YGaAlN3 (P63mc)

This crystal was modelled from ScGaAlN3 (P63mc; itself made from AlN by substitution) by replacing Sc by Y.

Structure relaxed by r2SCAN in our DFT code. Also run on that structure: the hybrid HSE06 (VASP).

Computing times, on virtual CPUs of a shared AMD EPYC server
Method | k-points | One run
r2SCAN (our DFT code) | 10×10×2 | 42 s on 1 CPU
SCAN+rVV10 (VASP) | 10×10×2 | not given
r2SCANh (VASP) | 5×5×1 | not given
HSE06 (VASP) | 6×6×1 | not given
HSE06+BSE (VASP) | 9×9×2 | not given
One run is the wall time to compute the 12-atom cell from scratch, at fixed geometry with those k-points, plus any analysis of its bands, orbitals and charges, which differs between methods. Semilocal runs correct the energies, forces and stresses of r2SCANh (VASP) for a coarse k-mesh, and a single run's time leaves them out. The time of a method with +BSE in its name includes its semilocal bands and screening, but not the run whose gap it borrows.

For the thermal conductivity, force constants were fitted to randomly displaced supercells, with k-meshes of their own, for the phonons' Boltzmann equation with three-phonon, four-phonon and isotope scattering. The crystal is perfect, ordered and at its 0 K volume, and conduction and scattering by electrons are left out. With r2SCAN or PBEsol, half of about 90 measured crystals came within a fifth and nine in ten within a factor of 2, not counting the softest and most anharmonic, for which no value is given. A random alloy can conduct several times less than an ordered one, and tens of times less if its masses differ widely. A learned potential lacks long-range dipole forces, and is typically 10 to 25% from DFT.

data_YGaAlN3
_symmetry_space_group_name_H-M 'P63mc'
_symmetry_Int_Tables_number 186
_cell_length_a 3.337
_cell_length_b 3.337
_cell_length_c 16.407
_cell_angle_alpha 90
_cell_angle_beta 90
_cell_angle_gamma 120
loop_
_atom_site_label
_atom_site_fract_x
_atom_site_fract_y
_atom_site_fract_z
N1 0.6667 0.3333 0.3094
N2 0.3333 0.6667 0.1105
N3 0.3333 0.6667 0.4582
Al1 0.3333 0.6667 0.3429
Y1 0.6667 0.3333 0.1664
Ga1 0.6667 0.3333 0.4926

Property | Method and value
Band gap (eV) | r2SCAN gives 2.43, HSE06 gives 3.16
Formation energy (eV/atom) | r2SCAN gives −1.108
Volume per atom (Å³) | r2SCAN gives 13.18
Mean lattice thermal conductivity at 300 K (W/(m K)) | r2SCAN gives 30.2

In r2SCAN the gap is indirect; the valence edge is mainly N p; the conduction edge is mainly N s and Y s. Excitons were added by the Bethe-Salpeter equation (HSE06+BSE, in VASP), on r2SCAN bands moved rigidly to the gap of HSE06. The equation's k-mesh and limited bands can put its refractive index 5% off, or 10% near the absorption edge. HSE06's gap is often 1 to 3 eV too narrow in a wide-gap crystal, and about 1 eV in a thin film, which puts the excitons too low by as much, and an index up to 15% too high. In HSE06+BSE, the mean refractive index at 589 nm is 2.56.

At 0 K, r2SCAN finds no imaginary vibration at the zone centre.